Relaxed structures: Be2SSe

Hydrostatic pressure was applied to Be2SSe. The atoms and the lattice relaxed at each pressure.

Be2SSe (I-42d), at 4 GPa, relaxed in r2SCAN (our DFT code):
{"group": "I-42d", "cell": {"a": 4.945, "c": 9.884}, "sites": [["Be", "8d", 0.2318, 0.75, 0.625], ["S", "4b", 0, 0, 0.5], ["Se", "4a", 0, 0, 0]]}

Be2SSe (I-42d), at 4 GPa, relaxed in PBEsol (VASP):
{"group": "I-42d", "cell": {"a": 4.918, "c": 9.828}, "sites": [["Be", "8d", 0.2311, 0.75, 0.625], ["S", "4b", 0, 0, 0.5], ["Se", "4a", 0, 0, 0]]}

Be2SSe (I-42d), at 8 GPa, relaxed in r2SCAN (our DFT code):
{"group": "I-42d", "cell": {"a": 4.886, "c": 9.766}, "sites": [["Be", "8d", 0.2316, 0.75, 0.625], ["S", "4b", 0, 0, 0.5], ["Se", "4a", 0, 0, 0]]}

Be2SSe (I-42d), at 8 GPa, relaxed in PBEsol (VASP):
{"group": "I-42d", "cell": {"a": 4.858, "c": 9.71}, "sites": [["Be", "8d", 0.2309, 0.75, 0.625], ["S", "4b", 0, 0, 0.5], ["Se", "4a", 0, 0, 0]]}

Be2SSe (I-42d), at 12 GPa, relaxed in r2SCAN (our DFT code):
{"group": "I-42d", "cell": {"a": 4.833, "c": 9.662}, "sites": [["Be", "8d", 0.2315, 0.75, 0.625], ["S", "4b", 0, 0, 0.5], ["Se", "4a", 0, 0, 0]]}

Be2SSe (I-42d), at 12 GPa, relaxed in PBEsol (VASP):
{"group": "I-42d", "cell": {"a": 4.806, "c": 9.607}, "sites": [["Be", "8d", 0.2307, 0.75, 0.625], ["S", "4b", 0, 0, 0.5], ["Se", "4a", 0, 0, 0]]}

Be2SSe (I-42d), at 16 GPa, relaxed in r2SCAN (our DFT code):
{"group": "I-42d", "cell": {"a": 4.787, "c": 9.57}, "sites": [["Be", "8d", 0.2313, 0.75, 0.625], ["S", "4b", 0, 0, 0.5], ["Se", "4a", 0, 0, 0]]}

Be2SSe (I-42d), at 16 GPa, relaxed in PBEsol (VASP):
{"group": "I-42d", "cell": {"a": 4.76, "c": 9.515}, "sites": [["Be", "8d", 0.2306, 0.75, 0.625], ["S", "4b", 0, 0, 0.5], ["Se", "4a", 0, 0, 0]]}
